Relaxed structures: Nb3CN2

One point defect at a time was put into Nb3CN2: N vacancy; C-on-N antisite; N interstitial. The perfect cell has 24 atoms. Its lattice was held, and the atoms relaxed.

A neutral N vacancy in Nb3CN2 (P-6m2), 24-atom cell, relaxed in PBEsol (VASP):
{"group": "P3m1", "cell": {"a": 5.928, "c": 8.538}, "sites": [["C", "1c", "2/3", "1/3", 0.002], ["C", "3d", 0.1677, 0.3354, 0.9998], ["N", "1c", "2/3", "1/3", 0.6615], ["N", "3d", 0.1672, 0.3343, 0.6635], ["N", "3d", 0.1676, 0.3352, 0.3369], ["Nb", "1a", 0, 0, 0.1666], ["Nb", "1a", 0, 0, 0.4994], ["Nb", "1a", 0, 0, 0.8339], ["Nb", "3d", 0.0034, 0.5017, 0.1637], ["Nb", "3d", 0.0037, 0.5018, 0.5016], ["Nb", "3d", 0.5009, 0.0018, 0.8345]]}

A neutral N interstitial in Nb3CN2 (P-6m2), 24-atom cell, relaxed in PBEsol (VASP):
{"group": "Amm2", "cell": {"a": 8.538, "b": 5.928, "c": 10.268}, "sites": [["C", "2b", 0.5, 0, 0.4961], ["C", "2b", 0.5, 0, 0.9495], ["C", "4e", 0.5, 0.2471, 0.7461], ["N", "2b", 0.5, 0, 0.0742], ["N", "4c", 0.1613, 0, 0.4916], ["N", "4c", 0.1634, 0, 0.9914], ["N", "8f", 0.1613, 0.2474, 0.2406], ["Nb", "2a", 0, 0, 0.3241], ["Nb", "2a", 0, 0, 0.8253], ["Nb", "4c", 0.3261, 0, 0.8143], ["Nb", "4c", 0.3338, 0, 0.3295], ["Nb", "4d", 0, 0.2486, 0.0742], ["Nb", "8f", 0.33, 0.2465, 0.577]]}
